Computed properties of Hf2Ta2C3 (C2/m)

The starting structure is a calculated one from the Alexandria database (agm003305483).

We optimised the atoms and lattice with plane-wave r2SCAN in VASP, keeping the symmetry. We then ran RPA@r2SCAN (VASP) on the result. For comparison we relaxed it with PBEsol (VASP) and the machine-learned potential MACE-MPA-0.

Computing times, on virtual CPUs of a shared Intel Xeon server
Method | k-points | One run
r2SCAN (VASP) | 13×13×8 | not given
r2SCAN (GPAW) | 13×13×8 | 13 min on 8 CPUs
PBEsol (VASP) | 13×13×8 | not given
RPA@r2SCAN (VASP) | n/a | not given
MACE-MPA-0 | n/a | under 1 s on 1 CPU
One run is the wall time to compute the 7-atom cell from scratch, at fixed geometry with those k-points, plus any analysis of its bands, orbitals and charges, which differs between methods. The RPA's time for a cell covers about twenty starts of its program, on the primitive cell and several k-meshes, which count as one run.

The formation energy's elemental references include diamond-cubic C. The RPA's numerical error is about 5 meV per atom in a crystal with a clear gap and 15 in one without, or at times three times that, so it doesn't resolve smaller differences. The density of states is a broadened average over interpolated bands, and can be 20% or more from the value at the Fermi level itself.

The crystal is monoclinic (C2/m). Its primitive cell in POSCAR format:
Hf2Ta2C3
1.0
5.4048 -1.6119 -0.0113
5.4048 1.6119 -0.0113
-1.2833 0 5.3317
C Hf Ta
3 2 2
Direct
0 0 0
0.2503 0.2503 0.7487
0.7497 0.7497 0.2513
0.3795 0.3795 0.1373
0.6205 0.6205 0.8627
0.1377 0.1377 0.3568
0.8623 0.8623 0.6432

Property | Method and value
Formation energy (eV/atom) | r2SCAN gives −0.944, PBEsol gives −0.858, RPA@r2SCAN gives −0.863, MACE-MPA-0 gives −0.834
Volume per atom (Å³) | r2SCAN gives 13.26, PBEsol gives 13.04, MACE-MPA-0 gives 13.30
Bulk modulus (GPa) | MACE-MPA-0 gives 243
Density of states at E_F (states/eV per atom) | r2SCAN gives 0.27, PBEsol gives 0.28

It has no band gap in r2SCAN, and the states at the Fermi level are mainly Ta d and Hf d.

At 0 K, MACE-MPA-0 finds no imaginary vibration in a supercell of 56 atoms.